Relaxed structures: In2Al2PSb3

In In2Al2PSb3, every P atom was replaced by N or As. Each began in the structure of In2Al2PSb3, and the atoms and the lattice relaxed within its symmetry.

In2Al2PSb3 (P-4m2), relaxed in GAM (VASP):
{"group": "P-4m2", "cell": {"a": 4.455, "c": 12.65}, "sites": [["Al", "2g", 0, 0.5, 0.8762], ["In", "2g", 0, 0.5, 0.3872], ["P", "1c", 0.5, 0.5, 0.5], ["Sb", "1b", 0.5, 0.5, 0], ["Sb", "2e", 0, 0, 0.2456]]}

In2Al2PSb3 (P-4m2), relaxed in r2SCAN+SOC (our DFT code):
{"group": "P-4m2", "cell": {"a": 4.381, "c": 12.419}, "sites": [["Al", "2g", 0, 0.5, 0.8758], ["In", "2g", 0, 0.5, 0.3864], ["P", "1c", 0.5, 0.5, 0.5], ["Sb", "1b", 0.5, 0.5, 0], ["Sb", "2e", 0, 0, 0.2464]]}

In2Al2PSb3 (P-4m2), relaxed in HSE06 (our DFT code):
{"group": "P-4m2", "cell": {"a": 4.376, "c": 12.408}, "sites": [["Al", "2g", 0, 0.5, 0.8759], ["In", "2g", 0, 0.5, 0.3863], ["P", "1c", 0.5, 0.5, 0.5], ["Sb", "1b", 0.5, 0.5, 0], ["Sb", "2e", 0, 0, 0.2464]]}

In2Al2PSb3 (P-4m2), relaxed in LDA (SIESTA):
{"group": "P-4m2", "cell": {"a": 4.343, "c": 12.307}, "sites": [["Al", "2g", 0, 0.5, 0.8755], ["In", "2g", 0, 0.5, 0.3864], ["P", "1c", 0.5, 0.5, 0.5], ["Sb", "1b", 0.5, 0.5, 0], ["Sb", "2e", 0, 0, 0.2471]]}

In2Al2NSb3 (P-4m2), relaxed in PBEsol (our DFT code):
{"group": "P-4m2", "cell": {"a": 4.214, "c": 11.814}, "sites": [["Al", "2g", 0, 0.5, 0.8648], ["In", "2g", 0, 0.5, 0.4199], ["N", "1c", 0.5, 0.5, 0.5], ["Sb", "1b", 0.5, 0.5, 0], ["Sb", "2e", 0, 0, 0.2668]]}

In2Al2NSb3 (P-4m2), relaxed in GAM (VASP):
{"group": "P-4m2", "cell": {"a": 4.319, "c": 12.189}, "sites": [["Al", "2g", 0, 0.5, 0.8677], ["In", "2g", 0, 0.5, 0.4135], ["N", "1c", 0.5, 0.5, 0.5], ["Sb", "1b", 0.5, 0.5, 0], ["Sb", "2e", 0, 0, 0.2611]]}

In2Al2NSb3 (P-4m2), relaxed in r2SCAN+SOC (our DFT code):
{"group": "P-4m2", "cell": {"a": 4.234, "c": 11.836}, "sites": [["Al", "2g", 0, 0.5, 0.8652], ["In", "2g", 0, 0.5, 0.419], ["N", "1c", 0.5, 0.5, 0.5], ["Sb", "1b", 0.5, 0.5, 0], ["Sb", "2e", 0, 0, 0.2661]]}

In2Al2NSb3 (P-4m2), relaxed in HSE06 (our DFT code):
{"group": "P-4m2", "cell": {"a": 4.227, "c": 11.802}, "sites": [["Al", "2g", 0, 0.5, 0.8653], ["In", "2g", 0, 0.5, 0.4186], ["N", "1c", 0.5, 0.5, 0.5], ["Sb", "1b", 0.5, 0.5, 0], ["Sb", "2e", 0, 0, 0.2664]]}

In2Al2AsSb3 (P-4m2), relaxed in PBEsol (our DFT code):
{"group": "P-4m2", "cell": {"a": 4.402, "c": 12.468}, "sites": [["Al", "2g", 0, 0.5, 0.8777], ["As", "1c", 0.5, 0.5, 0.5], ["In", "2g", 0, 0.5, 0.3806], ["Sb", "1b", 0.5, 0.5, 0], ["Sb", "2e", 0, 0, 0.2429]]}

In2Al2AsSb3 (P-4m2), relaxed in GAM (VASP):
{"group": "P-4m2", "cell": {"a": 4.516, "c": 12.818}, "sites": [["Al", "2g", 0, 0.5, 0.8791], ["As", "1c", 0.5, 0.5, 0.5], ["In", "2g", 0, 0.5, 0.3788], ["Sb", "1b", 0.5, 0.5, 0], ["Sb", "2e", 0, 0, 0.2399]]}

In2Al2AsSb3 (P-4m2), relaxed in r2SCAN+SOC (our DFT code):
{"group": "P-4m2", "cell": {"a": 4.418, "c": 12.522}, "sites": [["Al", "2g", 0, 0.5, 0.8778], ["As", "1c", 0.5, 0.5, 0.5], ["In", "2g", 0, 0.5, 0.3805], ["Sb", "1b", 0.5, 0.5, 0], ["Sb", "2e", 0, 0, 0.2426]]}

In2Al2AsSb3 (P-4m2), relaxed in HSE06 (our DFT code):
{"group": "P-4m2", "cell": {"a": 4.414, "c": 12.511}, "sites": [["Al", "2g", 0, 0.5, 0.8779], ["As", "1c", 0.5, 0.5, 0.5], ["In", "2g", 0, 0.5, 0.3802], ["Sb", "1b", 0.5, 0.5, 0], ["Sb", "2e", 0, 0, 0.2425]]}

In2Al2AsSb3 (P-4m2), relaxed in LDA (SIESTA):
{"group": "P-4m2", "cell": {"a": 4.381, "c": 12.406}, "sites": [["Al", "2g", 0, 0.5, 0.8776], ["As", "1c", 0.5, 0.5, 0.5], ["In", "2g", 0, 0.5, 0.3803], ["Sb", "1b", 0.5, 0.5, 0], ["Sb", "2e", 0, 0, 0.2431]]}

In2Al2AsSb3 (P-4m2), held on the lattice of In2Al2PSb3, relaxed in r2SCAN (our DFT code):
{"group": "P-4m2", "cell": {"a": 4.385, "c": 12.406}, "sites": [["Al", "2g", 0, 0.5, 0.8778], ["As", "1c", 0.5, 0.5, 0.5], ["In", "2g", 0, 0.5, 0.3806], ["Sb", "1b", 0.5, 0.5, 0], ["Sb", "2e", 0, 0, 0.2424]]}

In2Al2AsSb3 (P-4m2), held on the lattice of In2Al2PSb3, relaxed in PBEsol (our DFT code):
{"group": "P-4m2", "cell": {"a": 4.367, "c": 12.344}, "sites": [["Al", "2g", 0, 0.5, 0.8777], ["As", "1c", 0.5, 0.5, 0.5], ["In", "2g", 0, 0.5, 0.3807], ["Sb", "1b", 0.5, 0.5, 0], ["Sb", "2e", 0, 0, 0.2428]]}

In2Al2AsSb3 (P-4m2), held on the lattice of In2Al2PSb3, relaxed in GAM (VASP):
{"group": "P-4m2", "cell": {"a": 4.458, "c": 12.632}, "sites": [["Al", "2g", 0, 0.5, 0.879], ["As", "1c", 0.5, 0.5, 0.5], ["In", "2g", 0, 0.5, 0.379], ["Sb", "1b", 0.5, 0.5, 0], ["Sb", "2e", 0, 0, 0.2401]]}

In2Al2AsSb3 (P-4m2), held on the lattice of In2Al2PSb3, relaxed in r2SCAN+SOC (our DFT code):
{"group": "P-4m2", "cell": {"a": 4.383, "c": 12.404}, "sites": [["Al", "2g", 0, 0.5, 0.8778], ["As", "1c", 0.5, 0.5, 0.5], ["In", "2g", 0, 0.5, 0.3806], ["Sb", "1b", 0.5, 0.5, 0], ["Sb", "2e", 0, 0, 0.2425]]}

In2Al2AsSb3 (P-4m2), held on the lattice of In2Al2PSb3, relaxed in HSE06 (our DFT code):
{"group": "P-4m2", "cell": {"a": 4.379, "c": 12.393}, "sites": [["Al", "2g", 0, 0.5, 0.8779], ["As", "1c", 0.5, 0.5, 0.5], ["In", "2g", 0, 0.5, 0.3803], ["Sb", "1b", 0.5, 0.5, 0], ["Sb", "2e", 0, 0, 0.2424]]}
